Relaxed structures: MgZnO2

A uniaxial stress strained MgZnO2 along [100]. Positive strain is tensile. Indices refer to the conventional cell of the ordered crystal (C2/m). On the cubic axes of the simpler crystal in which Mg and Zn aren't told apart, [100] is of the type <332>. The atoms and the rest of the lattice relaxed, so that the only stress is the imposed one.

MgZnO2 (C2/m), -1.2% uniaxial strain along [100], relaxed in PBEsol (Quantum ESPRESSO):
{"group": "C2/m", "cell": {"a": 9.833, "b": 3.007, "c": 8.489, "beta": 114.99}, "sites": [["Mg", "2b", 0, 0.5, 0], ["Mg", "4i", 0.1691, 0, 0.8326], ["O", "4i", 0.0047, 0.5, 0.7544], ["O", "4i", 0.1658, 0, 0.0802], ["O", "4i", 0.1676, 0, 0.5851], ["Zn", "2d", 0, 0.5, 0.5], ["Zn", "4i", 0.1634, 0, 0.3323]]}

MgZnO2 (C2/m), -2.4% uniaxial strain along [100], relaxed in PBEsol (Quantum ESPRESSO):
{"group": "C2/m", "cell": {"a": 9.713, "b": 3.014, "c": 8.501, "beta": 114.66}, "sites": [["Mg", "2b", 0, 0.5, 0], ["Mg", "4i", 0.1691, 0, 0.8328], ["O", "4i", 0.0045, 0.5, 0.7546], ["O", "4i", 0.1658, 0, 0.08], ["O", "4i", 0.1677, 0, 0.5855], ["Zn", "2d", 0, 0.5, 0.5], ["Zn", "4i", 0.1633, 0, 0.3321]]}

MgZnO2 (C2/m), -3.6% uniaxial strain along [100], relaxed in PBEsol (Quantum ESPRESSO):
{"group": "C2/m", "cell": {"a": 9.594, "b": 3.021, "c": 8.513, "beta": 114.3}, "sites": [["Mg", "2b", 0, 0.5, 0], ["Mg", "4i", 0.1692, 0, 0.833], ["O", "4i", 0.0043, 0.5, 0.7548], ["O", "4i", 0.1658, 0, 0.0798], ["O", "4i", 0.1677, 0, 0.5858], ["Zn", "2d", 0, 0.5, 0.5], ["Zn", "4i", 0.1633, 0, 0.3318]]}

MgZnO2 (C2/m), -3.6% uniaxial strain along [100], other dimensions held, relaxed in PBEsol (Quantum ESPRESSO):
{"group": "C2/m", "cell": {"a": 9.594, "b": 3.001, "c": 8.419, "beta": 114.46}, "sites": [["Mg", "2b", 0, 0.5, 0], ["Mg", "4i", 0.1692, 0, 0.8329], ["O", "4i", 0.0049, 0.5, 0.755], ["O", "4i", 0.1657, 0, 0.0798], ["O", "4i", 0.1678, 0, 0.5856], ["Zn", "2d", 0, 0.5, 0.5], ["Zn", "4i", 0.1632, 0, 0.3319]]}
